Monoclinic Sr2P2O7 from first principles

The starting structure is a calculated one from the Alexandria database (agm002300066).

Method
We optimised the atoms and lattice with plane-wave r2SCAN in our DFT code, keeping the symmetry. We then ran the hybrid HSE06 (VASP) on the result. For comparison we relaxed it with PBEsol (our DFT code).

Computing times, on virtual CPUs of a shared AMD EPYC server
Method | k-points | One run
r2SCAN (our DFT code) | 4×4×5 | 37 s on 1 CPU
PBEsol (our DFT code) | 4×4×5 | 19 s on 1 CPU
r2SCAN+D4 (our DFT code) | 4×4×5 | 15 s on 1 CPU
TASK (VASP) | 4×4×5 | not given
DSH (VASP) | 3×3×3 | not given
HSE06 (VASP) | 3×3×3 | not given
HSE06+BSE (VASP) | 4×4×5 | not given
One run is the wall time to compute the 11-atom cell from scratch, at fixed geometry with those k-points, plus any analysis of its bands, orbitals and charges, which differs between methods. One run of DSH (VASP) leaves out the run for its permittivity. The time of a method with +BSE in its name includes its semilocal bands and screening, but not the run whose gap it borrows.

The formation energy's elemental references include orthorhombic P.

Properties
Property | r2SCAN | HSE06 | PBEsol
Band gap (eV) | 5.56 | 6.74 | 4.96
Formation energy (eV/atom) | −2.955 | n/a | −2.807
Volume per atom (Å³) | 14.74 | n/a | 14.62
Mean static permittivity | 7.8 | n/a | 8.2
Bulk modulus (GPa) | n/a | n/a | 81
Harmonic-mean electron mass (m_e) | 0.506 | n/a | 0.488

In r2SCAN the gap is indirect; the valence edge is mainly O p; the conduction edge is mainly Sr s and O s. The hybrid DSH in the program VASP disagrees on the band gap, giving 9.28 eV. Excitons were added by the Bethe-Salpeter equation (HSE06+BSE, in VASP), on PBEsol bands moved rigidly to the gap of HSE06. In tests, such excitons' binding energies lay up to 35% above those of published calculations. The ions are held still. In a polar crystal their screening weakens the real binding, at times severalfold if it is well under 1 eV. The equation's k-mesh and limited bands can put its refractive index 5% off, or 10% near the absorption edge. HSE06's gap is often 1 to 3 eV too narrow in a wide-gap crystal, and about 1 eV in a thin film, which puts the excitons too low by as much, and an index up to 15% too high. In HSE06+BSE, the lowest direct exciton's binding energy is 0.96 eV, the lowest bright exciton's energy is 6.04 eV and the mean refractive index at 589 nm is 1.70. The binding energy counts from the smallest direct gap, and that exciton is bright.

Stability
At 0 K, r2SCAN finds no imaginary vibration at the zone centre, though local-orbital PBEsol in the program SIESTA finds it unstable against strain.

Structure
data_Sr2P2O7
_symmetry_space_group_name_H-M 'C2/m'
_symmetry_Int_Tables_number 12
_cell_length_a 7.167
_cell_length_b 9.622
_cell_length_c 4.771
_cell_angle_alpha 90
_cell_angle_beta 99.67
_cell_angle_gamma 90
loop_
_atom_site_label
_atom_site_fract_x
_atom_site_fract_y
_atom_site_fract_z
O1 0 0 0.5
O2 0.6547 0 0.301
O3 0.2238 0.132 0.2477
P1 0.2088 0 0.4191
Sr1 0 0.3063 0

Sr has 6 O at 2.48 to 2.54 Å; P has 4 O at 1.52 to 1.61 Å.